Relaxed structures: CoSn4

In CoSn4, every Sn atom was replaced by Ge or In. Each began in the structure of CoSn4, and the atoms and the lattice relaxed within its symmetry.

CoSn4 (Ccce), relaxed in AM05 (VASP):
{"group": "Ccce", "origin": 2, "cell": {"a": 6.18, "b": 11.41, "c": 6.104}, "sites": [["Co", "4b", 0, 0.25, 0.75], ["Sn", "16i", 0.182, 0.1259, 0.0669]]}

CoGe4 (Ccce), relaxed in HSE06 (our DFT code):
{"group": "Ccce", "origin": 2, "cell": {"a": 5.567, "b": 10.404, "c": 5.484}, "sites": [["Co", "4b", 0, 0.25, 0.75], ["Ge", "16i", 0.1978, 0.1191, 0.0533]]}

CoIn4 (started in I4/mmm), relaxed in AM05 (VASP):
{"group": "Fmmm", "cell": {"a": 6.096, "b": 6.11, "c": 11.995}, "sites": [["Co", "4a", 0, 0, 0], ["In", "16j", 0.25, 0.25, 0.1267]]}

CoIn4 (started in I4/mmm), relaxed in r2SCAN (our DFT code):
{"group": "Fmmm", "cell": {"a": 6.142, "b": 6.155, "c": 12.06}, "sites": [["Co", "4a", 0, 0, 0], ["In", "16j", 0.25, 0.25, 0.1265]]}

CoIn4 (started in I4/mmm), relaxed in LDA (CP2K):
{"group": "Fmmm", "cell": {"a": 6.03, "b": 6.043, "c": 11.91}, "sites": [["Co", "4a", 0, 0, 0], ["In", "16j", 0.25, 0.25, 0.1272]]}

CoIn4 (Ccce), held on the lattice of CoSn4, spin-polarized, relaxed in PBEsol (our DFT code):
{"group": "Ccce", "origin": 2, "cell": {"a": 6.181, "b": 11.448, "c": 6.109}, "sites": [["Co", "4b", 0, 0.25, 0.75], ["In", "16i", 0.2067, 0.1242, 0.0444]]}

CoIn4 (Ccce), held on the lattice of CoSn4, spin-polarized, relaxed in HSE06 (our DFT code) (doubtful):
{"group": "Ccce", "origin": 2, "cell": {"a": 6.185, "b": 11.542, "c": 6.087}, "sites": [["Co", "4b", 0, 0.25, 0.75], ["In", "16i", 0.1855, 0.121, 0.0652]]}
